Relaxed structures: SrScPd2Al

Films of SrScPd2Al with (100) faces were cut to different thicknesses. Each has the bulk's composition, and bare surfaces. The in-plane lattice was held at the bulk's, and all atoms relaxed.

SrScPd2Al (I-4m2), relaxed in r2SCAN+D3(BJ)-ATM:
{"group": "I-4m2", "cell": {"a": 4.274, "c": 11.758}, "sites": [["Al", "2c", 0, 0.5, 0.25], ["Pd", "4e", 0, 0, 0.3827], ["Sc", "2d", 0, 0.5, 0.75], ["Sr", "2a", 0, 0, 0]]}

The (100) surface of SrScPd2Al (I-4m2), 4.3 Å film, relaxed in r2SCAN:
10
Lattice="4.2928 0 0 0 11.8034 0 0 0 15.1287" pbc="T T F"
Sc 0 2.678 6.072
Sr 2.146 6.235 6.368
Pd 2.146 1.19 6.677
Al 0 9.106 7.062
Pd 2.146 10.3 7.16
Pd 0 4.398 7.968
Al 2.146 3.204 8.067
Pd 0 7.091 8.452
Sr 0 0.333 8.76
Sc 2.146 8.58 9.057

The (100) surface of SrScPd2Al (I-4m2), 4.3 Å film, relaxed in PBEsol:
10
Lattice="4.2574 0 0 0 11.6773 0 0 0 15.1287" pbc="T T F"
Sc 0 2.66 6.123
Sr 2.129 6.136 6.391
Pd 2.129 1.187 6.708
Al 0 9.004 6.989
Pd 2.129 10.206 7.112
Pd 0 4.368 8.017
Al 2.129 3.165 8.14
Pd 0 7.026 8.42
Sr 0 0.297 8.738
Sc 2.129 8.498 9.006

The (100) surface of SrScPd2Al (I-4m2), 4.3 Å film, relaxed in r2SCAN+D3(BJ)-ATM:
10
Lattice="4.2741 0 0 0 11.7561 0 0 0 15.1287" pbc="T T F"
Sc 0 2.672 6.075
Sr 2.137 6.209 6.361
Pd 2.137 1.184 6.676
Al 0 9.063 7.045
Pd 2.137 10.262 7.148
Pd 0 4.383 7.981
Al 2.137 3.185 8.083
Pd 0 7.062 8.453
Sr 0 0.331 8.767
Sc 2.137 8.55 9.054

The (100) surface of SrScPd2Al (I-4m2), 6.4 Å film, relaxed in r2SCAN:
15
Lattice="4.2928 0 0 0 11.8034 0 0 0 17.2575" pbc="T T F"
Pd 2.146 10.324 6.435
Sc 0 2.795 6.483
Sr 2.146 6.012 6.627
Al 0 9.03 6.576
Pd 2.146 1.273 6.699
Sr 0 0.015 8.629
Al 2.146 2.893 8.629
Pd 0 4.426 8.629
Pd 0 7.403 8.629
Sc 2.146 9.019 8.629
Pd 2.146 1.273 10.559
Sr 2.146 6.012 10.631
Al 0 9.03 10.682
Sc 0 2.795 10.775
Pd 2.146 10.324 10.822

The (100) surface of SrScPd2Al (I-4m2), 6.4 Å film, relaxed in PBEsol:
15
Lattice="4.2574 0 0 0 11.6773 0 0 0 17.2575" pbc="T T F"
Sc 0 2.763 6.505
Pd 2.129 10.227 6.454
Al 0 8.927 6.583
Pd 2.129 1.256 6.718
Sr 2.129 5.941 6.661
Sr 0 0.011 8.629
Al 2.129 2.883 8.629
Pd 0 4.408 8.629
Pd 0 7.293 8.629
Sc 2.129 8.916 8.629
Pd 2.129 1.256 10.539
Sr 2.129 5.941 10.597
Al 0 8.927 10.674
Sc 0 2.763 10.752
Pd 2.129 10.227 10.803

The (100) surface of SrScPd2Al (I-4m2), 6.4 Å film, relaxed in r2SCAN+D3(BJ)-ATM:
15
Lattice="4.2741 0 0 0 11.7561 0 0 0 17.2575" pbc="T T F"
Pd 2.137 10.284 6.435
Sc 0 2.786 6.481
Sr 2.137 5.99 6.621
Al 0 8.987 6.574
Pd 2.137 1.264 6.704
Sr 0 0.016 8.629
Al 2.137 2.886 8.629
Pd 0 4.418 8.629
Pd 0 7.366 8.629
Sc 2.137 8.982 8.629
Pd 2.137 1.264 10.554
Sr 2.137 5.99 10.636
Al 0 8.987 10.684
Sc 0 2.786 10.776
Pd 2.137 10.284 10.823

The (100) surface of SrScPd2Al (I-4m2), 8.5 Å film, relaxed in r2SCAN:
20
Lattice="4.2928 0 0 0 11.8034 0 0 0 19.3862" pbc="T T F"
Sc 0 2.671 6.415
Sr 2.146 6.078 6.511
Pd 2.146 10.284 6.524
Al 0 9.047 6.659
Pd 2.146 1.171 6.785
Pd 0 4.493 8.344
Al 2.146 2.986 8.51
Pd 0 7.372 8.579
Sc 2.146 8.993 8.745
Sr 0 0.019 8.792
Sc 0 3.091 10.641
Sr 2.146 5.921 10.594
Pd 2.146 1.47 10.807
Al 0 8.888 10.876
Pd 2.146 10.395 11.042
Pd 0 7.073 12.602
Al 2.146 3.145 12.727
Sr 0 0.177 12.875
Pd 0 4.383 12.862
Sc 2.146 8.573 12.971

The (100) surface of SrScPd2Al (I-4m2), 8.5 Å film, relaxed in PBEsol:
20
Lattice="4.2574 0 0 0 11.6773 0 0 0 19.3862" pbc="T T F"
Sc 0 2.654 6.455
Pd 2.129 10.189 6.536
Sr 2.129 6.001 6.561
Al 0 8.942 6.661
Pd 2.129 1.168 6.809
Pd 0 4.464 8.376
Al 2.129 2.953 8.549
Pd 0 7.272 8.588
Sc 2.129 8.887 8.733
Sr 0 0.018 8.784
Sr 2.129 5.856 10.602
Sc 0 3.049 10.654
Pd 2.129 1.433 10.798
Al 0 8.792 10.838
Pd 2.129 10.303 11.011
Pd 0 7.007 12.578
Al 2.129 3.103 12.725
Sr 0 0.162 12.825
Pd 0 4.35 12.85
Sc 2.129 8.493 12.931

The (100) surface of SrScPd2Al (I-4m2), 8.5 Å film, relaxed in r2SCAN+D3(BJ)-ATM:
20
Lattice="4.2741 0 0 0 11.7561 0 0 0 19.3862" pbc="T T F"
Sc 0 2.662 6.419
Sr 2.137 6.055 6.51
Pd 2.137 10.243 6.522
Al 0 9.003 6.659
Pd 2.137 1.163 6.794
Pd 0 4.484 8.352
Al 2.137 2.977 8.516
Pd 0 7.337 8.587
Sc 2.137 8.959 8.745
Sr 0 0.019 8.794
Sc 0 3.08 10.641
Sr 2.137 5.897 10.592
Pd 2.137 1.459 10.799
Al 0 8.855 10.87
Pd 2.137 10.362 11.035
Pd 0 7.041 12.592
Al 2.137 3.125 12.727
Sr 0 0.177 12.876
Pd 0 4.365 12.864
Sc 2.137 8.54 12.967
